Relaxed structures: YCuAs2

In YCuAs2, one As atom in 16 (8-fold site) was replaced by Si, Zn or Sn. All runs used one cell of 32 atoms, in which the atoms and the lattice relaxed.

Si substituting for As (8-fold site) in YCuAs2 (P4/nmm), 1 in 16, relaxed in PBEsol (VASP):
32
Lattice="0 7.7117 -0.0341 -7.6939 0 0 3.847 3.8124 9.7363" pbc="T T T"
As -5.831 1.799 -0.004
As -1.863 1.799 -0.004
Y -5.769 3.823 2.295
Y -1.925 3.823 2.295
Y -5.776 7.677 2.295
Y -1.918 7.677 2.295
As -3.847 1.901 3.303
As 0 1.899 3.299
As -3.847 5.752 3.285
As 0 5.75 3.282
Cu -3.847 3.834 4.849
Cu -1.919 5.759 4.845
Cu 1.919 5.759 4.845
Cu -3.847 7.688 4.835
Cu 0 7.687 4.839
Cu -1.919 1.911 4.861
Cu 1.919 1.911 4.861
Cu 0 3.834 4.852
As -1.921 3.843 6.414
As 1.921 3.843 6.414
As -1.922 7.696 6.393
As 1.922 7.696 6.393
Y -3.847 5.763 7.385
Y 0 5.779 7.408
Y -3.847 9.631 7.366
Y 0 9.632 7.375
Si -3.847 3.883 9.714
As 0 3.892 9.725
As -3.847 7.741 9.702
As 0 7.778 9.702
As -1.96 9.563 9.709
As 1.96 9.563 9.709

Zn substituting for As (8-fold site) in YCuAs2 (P4/nmm), 1 in 16, relaxed in PBEsol (VASP):
{"group": "I-4m2", "cell": {"a": 7.725, "c": 19.398}, "sites": [["As", "2b", 0, 0, 0.5], ["As", "4f", 0, 0.5, 0.5004], ["As", "8g", 0.2451, 0.2451, 0], ["As", "8i", 0, 0.2476, 0.6707], ["As", "8i", 0, 0.2483, 0.1685], ["Cu", "2c", 0, 0.5, 0.25], ["Cu", "2d", 0, 0.5, 0.75], ["Cu", "4e", 0, 0, 0.2495], ["Cu", "8h", 0.2476, 0.2524, 0.25], ["Y", "8i", 0, 0.2499, 0.3824], ["Y", "8i", 0, 0.2582, 0.8787], ["Zn", "2a", 0, 0, 0]]}

Sn substituting for As (8-fold site) in YCuAs2 (P4/nmm), 1 in 16, relaxed in PBEsol (VASP):
{"group": "I-4m2", "cell": {"a": 7.762, "c": 19.489}, "sites": [["As", "2b", 0, 0, 0.5], ["As", "4f", 0, 0.5, 0.5008], ["As", "8g", 0.2465, 0.2465, 0.5], ["As", "8i", 0, 0.248, 0.6714], ["As", "8i", 0, 0.2501, 0.1695], ["Cu", "2c", 0, 0.5, 0.25], ["Cu", "2d", 0, 0.5, 0.75], ["Cu", "4e", 0, 0, 0.2493], ["Cu", "8h", 0.2479, 0.2521, 0.25], ["Sn", "2a", 0, 0, 0], ["Y", "8i", 0, 0.2502, 0.3806], ["Y", "8i", 0, 0.2552, 0.8779]]}
